LaPtGaN (P4/nmm)

The starting structure is a calculated one from the Alexandria database (agm005209183).

Method
The DFT code relaxed the cell in r2SCAN, with the DFT code's soft PAW datasets, plane waves to 500 eV, Gaussian smearing of 0.1 eV. A copy was also relaxed with the hybrid HSE06.

Computing times, on virtual CPUs of a shared Intel Xeon server
Method | k-points | One run
r2SCAN | 9×9×4 | 80 s on 1 CPU
r2SCAN+SOC | 9×9×4 | 2.8 min on 1 CPU
HSE03 | 7×7×3 | 2.1 min on 2 CPUs
HSE06 | 7×7×3 | 2.4 min on 2 CPUs
One run is the wall time to compute the 8-atom cell from scratch, at fixed geometry with those k-points, plus any analysis of its bands, orbitals and charges, which differs between methods.

The resistivity is only the part that phonons cause in a perfect, ordered crystal, by the Boltzmann equation with harmonic phonons and no thermal expansion. In tests, half of 74 compounds measured 1.1 to 2 times r2SCAN's value, or 1.2 to 2.1 times PBEsol's, in part from their defects. A quarter measured more, carbides often several times as much, and a few about a third less than was computed. Spin-orbit coupling is left out, and can matter with Pt: in tests with Ta, W, Re, Ir and Pt, leaving it out put the resistivity 4 to 36% low. The mean over directions is the inverse of the mean conductivity, and is near a polycrystal's value. HSE06 tends to make a metal's bands too wide and its moments too large, so a GGA is often nearer to measurement.

Structure
The crystal is tetragonal (P4/nmm). Its primitive cell in POSCAR format:
LaPtGaN
1.0
3.9727 0 0
0 3.9727 0
0 0 8.9438
N Ga La Pt
2 2 2 2
Direct
0.5 0 0.6173
0 0.5 0.3827
0.5 0 0.8329
0 0.5 0.1671
0.5 0 0.3554
0 0.5 0.6446
0 0 0
0.5 0.5 0

Properties
Property | Method and value
Formation energy (eV/atom) | r2SCAN gives −1.148, HSE06 gives −1.103
Volume per atom (Å³) | r2SCAN gives 17.64, HSE06 gives 17.56
Resistivity from phonons at 300 K (mean over directions), in μΩ cm | r2SCAN gives 31.6
Bulk modulus (GPa) | HSE06 gives 136

It has no band gap in r2SCAN. It has none in HSE03 or HSE06 either.

Stability
At 0 K, r2SCAN finds no imaginary vibration in a supercell of 144 atoms, though the machine-learned potential PET-OMAD-S finds it unstable, with imaginary vibration in a supercell of 32 atoms (down to 72i cm⁻¹).